Relaxed structures: Te

In pure Te, every Te atom was replaced by S or Se. Each began in the structure of Te, and the atoms and the lattice relaxed within its symmetry.

S (P3121), relaxed in PBE (Quantum ESPRESSO) (doubtful):
{"group": "P3_121", "cell": {"a": 5.196, "c": 4.418}, "sites": [["S", "3a", 0, 0.1629, "2/3"]]}
